Computed properties of Rb2InBiBr5Cl (P1)

Rb2InBiBr5Cl was built from K2InBiCl6 (R3) by replacing K by Rb, then replacing 83.3% of the Cl by Br in an ordered pattern.

How was it computed?
HSE06: hybrid DFT (VASP), gave the structure
r2SCAN: meta-GGA DFT (VASP), relaxed for itself

Computing times, on virtual CPUs of a shared Intel Xeon server
Method | k-points | One run
HSE06 (VASP) | 2×2×2 | 7.6 min on 8 CPUs
r2SCAN (VASP) | 4×4×4 | 4.5 min on 4 CPUs
SOGGA11-X (VASP) | 2×2×2 | 3 min on 8 CPUs
One run is the wall time to compute the 10-atom cell from scratch, at fixed geometry with those k-points, plus any analysis of its bands, orbitals and charges, which differs between methods. Semilocal runs correct the energies, forces and stresses of HSE06 (VASP) for a coarse k-mesh, and a single run's time leaves them out.

Spin-orbit coupling is left out of the properties listed below, though the crystal holds Bi. The formation energy's elemental references include the Br2 molecule. The HSE06 k-mesh is coarse, which can put its gap about 0.05 eV off.

Where are the atoms?
The crystal is triclinic (P1). Its primitive cell in fractional coordinates:
a, b, c = 8.349, 8.33, 8.45 Å; α, β, γ = 58.54°, 58.52°, 59.46°
Br 0.9744 0.1514 0.5461
Br 0.1596 0.5499 0.9729
Br 0.5438 0.981 0.1454
Br 0.4449 0.0757 0.6243
Br 0.0851 0.6281 0.4394
Cl 0.6218 0.4322 0.0993
Rb 0.0018 0.028 0.0132
Rb 0.5222 0.516 0.5105
In 0.7923 0.7855 0.8023
Bi 0.3042 0.3022 0.2968

What is known of its stability?
At 0 K, the machine-learned potential PET-MAD-S 1.6 finds almost no stiffness against one strain.

What does the calculation predict?
Property | Method and value
Band gap (eV) | HSE06 gives 2.37, r2SCAN gives 1.79
Formation energy (eV/atom) | HSE06 gives −1.326, r2SCAN gives −1.446
Volume per atom (Å³) | HSE06 gives 40.45, r2SCAN gives 39.11
Harmonic-mean electron mass (m_e) | r2SCAN gives 0.432

In HSE06 the gap is direct; the valence edge is mainly Br p and In s. SOGGA11-X typically makes a semiconductor's gap 1.6 eV too wide. The hybrid SOGGA11-X in the program VASP disagrees on the band gap, giving 3.88 eV. HLE16 in the program VASP disagrees on the harmonic-mean electron mass, giving 0.655 m_e.